Relaxed structures: Pt2Pd2Zn

In Pt2Pd2Zn, a fraction x of the Zn atoms was replaced by Ag. Every composition used one cell of 10 atoms with 2 of these sites, and the atoms and the lattice relaxed.

Pt2Pd2Zn (C2/m), relaxed in r2SCAN (our DFT code):
{"group": "C2/m", "cell": {"a": 4.751, "b": 13.778, "c": 2.777, "beta": 125.74}, "sites": [["Pd", "4g", 0, 0.1999, 0], ["Pt", "4g", 0, 0.4034, 0], ["Zn", "2a", 0, 0, 0]]}

Pt2Pd2Zn (C2/m), relaxed in PBEsol (our DFT code):
{"group": "C2/m", "cell": {"a": 4.726, "b": 13.672, "c": 2.756, "beta": 125.66}, "sites": [["Pd", "4g", 0, 0.1998, 0], ["Pt", "4g", 0, 0.4028, 0], ["Zn", "2a", 0, 0, 0]]}

Pt2Pd2Zn (C2/m), relaxed in GAM (VASP):
{"group": "C2/m", "cell": {"a": 4.831, "b": 14.061, "c": 2.827, "beta": 125.81}, "sites": [["Pd", "4g", 0, 0.1994, 0], ["Pt", "4g", 0, 0.4036, 0], ["Zn", "2a", 0, 0, 0]]}

Pt2Pd2Zn (started in C2/m), relaxed in HSE06 (our DFT code):
{"group": "Immm", "cell": {"a": 2.772, "b": 3.891, "c": 13.691}, "sites": [["Pd", "4i", 0, 0, 0.2], ["Pt", "4i", 0, 0, 0.4033], ["Zn", "2a", 0, 0, 0]]}

Pt4Pd4ZnAg (C2/m), relaxed in PBEsol (our DFT code):
{"group": "C2/m", "cell": {"a": 4.797, "b": 13.667, "c": 4.799, "beta": 110.04}, "sites": [["Ag", "2a", 0, 0, 0], ["Pd", "4g", 0, 0.2017, 0], ["Pd", "4h", 0, 0.3012, 0.5], ["Pt", "4g", 0, 0.4006, 0], ["Pt", "4h", 0, 0.0999, 0.5], ["Zn", "2d", 0, 0.5, 0.5]]}

Pt4Pd4ZnAg (C2/m), relaxed in GAM (VASP):
{"group": "C2/m", "cell": {"a": 4.939, "b": 14.013, "c": 4.938, "beta": 110.54}, "sites": [["Ag", "2a", 0, 0, 0], ["Pd", "4g", 0, 0.2017, 0], ["Pd", "4h", 0, 0.3016, 0.5], ["Pt", "4g", 0, 0.4013, 0], ["Pt", "4h", 0, 0.0993, 0.5], ["Zn", "2d", 0, 0.5, 0.5]]}

Pt4Pd4ZnAg (C2/m), relaxed in HSE06 (our DFT code):
{"group": "C2/m", "cell": {"a": 4.877, "b": 13.613, "c": 4.879, "beta": 111.11}, "sites": [["Ag", "2a", 0, 0, 0], ["Pd", "4g", 0, 0.2029, 0], ["Pd", "4h", 0, 0.3012, 0.5], ["Pt", "4g", 0, 0.4012, 0], ["Pt", "4h", 0, 0.0993, 0.5], ["Zn", "2d", 0, 0.5, 0.5]]}

Pt2Pd2Ag (C2/m), relaxed in r2SCAN (our DFT code):
{"group": "C2/m", "cell": {"a": 4.903, "b": 13.785, "c": 2.768, "beta": 124.34}, "sites": [["Ag", "2a", 0, 0, 0], ["Pd", "4g", 0, 0.2015, 0], ["Pt", "4g", 0, 0.3986, 0]]}

Pt2Pd2Ag (C2/m), relaxed in PBEsol (our DFT code):
{"group": "C2/m", "cell": {"a": 4.839, "b": 13.752, "c": 2.755, "beta": 124.69}, "sites": [["Ag", "2a", 0, 0, 0], ["Pd", "4g", 0, 0.2012, 0], ["Pt", "4g", 0, 0.3983, 0]]}

Pt2Pd2Ag (C2/m), relaxed in GAM (VASP):
{"group": "C2/m", "cell": {"a": 5.007, "b": 14.085, "c": 2.817, "beta": 124.23}, "sites": [["Ag", "2a", 0, 0, 0], ["Pd", "4g", 0, 0.201, 0], ["Pt", "4g", 0, 0.3989, 0]]}
